Relaxed structures: Hg2GeSe4

In Hg2GeSe4, a fraction x of the Hg atoms was replaced by Mg. Every composition used one cell of 14 atoms with 4 of these sites, and the atoms and the lattice relaxed.

MgHgGeSe4 (C2), relaxed in PBE (VASP):
{"group": "C2", "cell": {"a": 8.222, "b": 11.414, "c": 5.815, "beta": 134.98}, "sites": [["Ge", "2b", 0, 0.7502, 0.5], ["Hg", "2b", 0, 0.2498, 0.5], ["Mg", "2a", 0, 0.5, 0], ["Se", "4c", 0.2032, 0.8834, 0.9515], ["Se", "4c", 0.248, 0.6166, 0.5448]]}

Mg2GeSe4 (C2), relaxed in PBE (VASP):
{"group": "C2", "cell": {"a": 8.088, "b": 11.535, "c": 5.72, "beta": 134.99}, "sites": [["Ge", "2b", 0, 0.75, 0.5], ["Mg", "2a", 0, 0.5, 0], ["Mg", "2b", 0, 0.25, 0.5], ["Se", "4c", 0.2123, 0.8791, 0.4588], ["Se", "4c", 0.2465, 0.1209, 0.0344]]}
